Ta4Nb2CN2 (C2)

This crystal was built from Ta6CN2 (P-31m; itself made from Ta2N by substitution) by replacing 33.3% of the Ta by Nb in an ordered pattern.

Method
The geometry is from r2SCAN (VASP, 520 eV cutoff) under symmetry constraints. Values from PBE (VASP) and the machine-learned potential PET-OMat-S follow a separate relaxation.

Computing times, on virtual CPUs of a shared server
Method | k-points | One run
r2SCAN (VASP) | 8×8×7 | 2.8 min on 8 CPUs
PBE (VASP) | 8×8×7 | 3.5 min on 2 CPUs
PET-OMat-S | n/a | under 1 s on 1 CPU
One run is the wall time to compute the 9-atom cell from scratch, at fixed geometry with those k-points, plus any analysis of its bands, orbitals and charges, which differs between methods.

The density of states is a broadened average over interpolated bands, and can be 20% or more from the value at the Fermi level itself. The formation energy's elemental references include diamond-cubic C.

Structure
The crystal is monoclinic, C2 (No. 5), with a = 5.341 Å, b = 9.225 Å, c = 4.946 Å, β = 90.1°. Its sites are C 2a (0, 0.999, 0); N 2b (0, 0.335, 1/2), 2b (0, 0.666, 1/2); Ta 4c (0.333, 0.333, 0.250), 4c (0.335, 0.000, 0.247); Nb 4c (0.167, 0.167, 0.752).

Properties
Method | Formation energy (eV/atom) | Volume per atom (Å³) | Bulk modulus (GPa) | Density of states within 0.4 eV of E_F (states/eV per atom)
r2SCAN | −0.928 | 13.54 | n/a | 0.32
PBE | −0.831 | 13.66 | n/a | 0.35
PET-OMat-S | −0.796 | 13.75 | 258 | n/a

It has no band gap in r2SCAN, and the states at the Fermi level are mainly Ta d and Nb d.

Stability
At 0 K, PET-OMat-S finds no imaginary vibration in a supercell of 72 atoms. Its r2SCAN energy of mixing from Ta6CN2 and Nb6CN2 in the P-31m structure is −4 meV/atom.